Computed properties of PbTi2SnO6 (Fm-3m)

The starting structure is that of PbTiO3 (Pm-3m), with 1/2 of the Pb replaced by Sn in one ordered arrangement.

Structure relaxed by PBEsol in the program VASP. Also run on that structure: PBE (ABINIT). Relaxed separately: the machine-learned potential MACE-MPA-0.

Computing times, on virtual CPUs of a shared server
Method | k-points | One run
PBEsol (VASP) | 6×6×6 | not given
PBE (ABINIT) | 6×6×6 | 5.8 min on 4 CPUs
TPSS (VASP) | 6×6×6 | not given
MACE-MPA-0 | n/a | under 1 s on 1 CPU
One run is the wall time to compute the 10-atom cell from scratch, at fixed geometry with those k-points, plus any analysis of its bands, orbitals and charges, which differs between methods.

A machine-learned potential finds that this structure, once disturbed, distorts and gains at least 73 meV per atom. Spin-orbit coupling is left out of the properties listed below, though the crystal holds Pb.

Property | Method and value
Band gap (eV) | PBEsol gives 1.20, PBE gives 1.30
Formation energy (eV/atom) | PBEsol gives −2.359, MACE-MPA-0 gives −2.387
Volume per atom (Å³) | PBEsol gives 11.97, MACE-MPA-0 gives 12.39
Bulk modulus (GPa) | PBEsol gives 191, MACE-MPA-0 gives 183
Harmonic-mean hole mass (m_e) | PBEsol gives 0.38
Shear modulus (GPa) | PBEsol gives 96, MACE-MPA-0 gives 86
Highest TO phonon at Γ (cm⁻¹) | PBEsol gives 807, MACE-MPA-0 gives 770

In PBEsol the gap is nearly direct; the valence edge is mainly O p and Sn s; the conduction edge is mainly Ti d.

At 0 K, PBEsol finds it unstable, with imaginary vibration at the zone centre (down to 169i cm⁻¹).

The crystal is cubic, Fm-3m (No. 225), with a = 7.823 Å. Its sites are O 24d (0, 1/4, 1/4); Ti 8c (1/4, 1/4, 1/4); Sn 4b (0, 0, 1/2); Pb 4a (0, 0, 0). Ti has 6 O at 1.96 Å.